Crystal record: Nb2Co2SiGe (P-4m2)

Nb2Co2SiGe was modelled from NbCoGe (F-43m) by replacing 50% of the Ge by Si in an ordered pattern.

Method
HSE06: hybrid DFT (VASP), gave the structure
r2SCAN: meta-GGA DFT (VASP), relaxed for itself
MACE-MPA-0: machine-learned potential, relaxed for itself
SCAN: meta-GGA DFT (GPAW), at the HSE06 geometry

Computing times, on virtual CPUs of a shared Intel Xeon server
Method | k-points | One run
HSE06 (VASP) | 4×4×3 | not given
r2SCAN (VASP) | 6×6×4 | not given
SCAN (GPAW) | 6×6×4 | 3.3 min on 2 CPUs
MS-PBEl (VASP) | 6×6×4 | not given
DD-r2SCANH (VASP) | 4×4×3 | not given
MACE-MPA-0 | n/a | under 1 s on 1 CPU
One run is the wall time to compute the 6-atom cell from scratch, at fixed geometry with those k-points, plus any analysis of its bands, orbitals and charges, which differs between methods. One run of DD-r2SCANH (VASP) leaves out the run for its permittivity. Semilocal runs correct the energies, forces and stresses of HSE06 (VASP) for a coarse k-mesh, and a single run's time leaves them out.

The properties listed below are for a state with no moment on Co. The HSE06 k-mesh is coarse, which can put its gap about 0.05 eV off.

Structure
The crystal is tetragonal (P-4m2). Its primitive cell in extended XYZ format, in Å:
6
Lattice="0 2.7998 -2.7998 0 2.7998 2.7998 5.6002 0 0" pbc="T T T"
Co 4.173 1.4 1.4
Co 1.427 1.4 -1.4
Si 2.8 0 0
Ge 0 2.8 0
Nb 0 0 0
Nb 2.8 2.8 0

Properties
Band gap (eV): HSE06 gives 1.67, r2SCAN gives 1.16, SCAN gives 1.25
Formation energy (eV/atom): HSE06 gives −0.501, r2SCAN gives −0.587, MACE-MPA-0 gives −0.456
Volume per atom (Å³): HSE06 gives 14.63, r2SCAN gives 14.89, MACE-MPA-0 gives 15.51
Bulk modulus (GPa): MACE-MPA-0 gives 197
Harmonic-mean electron mass (m_e): r2SCAN gives 0.254
Shear modulus (GPa): MACE-MPA-0 gives 82
Debye temperature from elasticity (K): MACE-MPA-0 gives 449
Highest TO phonon at Γ (cm⁻¹): MACE-MPA-0 gives 289

In HSE06 the gap is indirect.

Stability
At 0 K, PBEsol in the program VASP finds no imaginary vibration at the zone centre.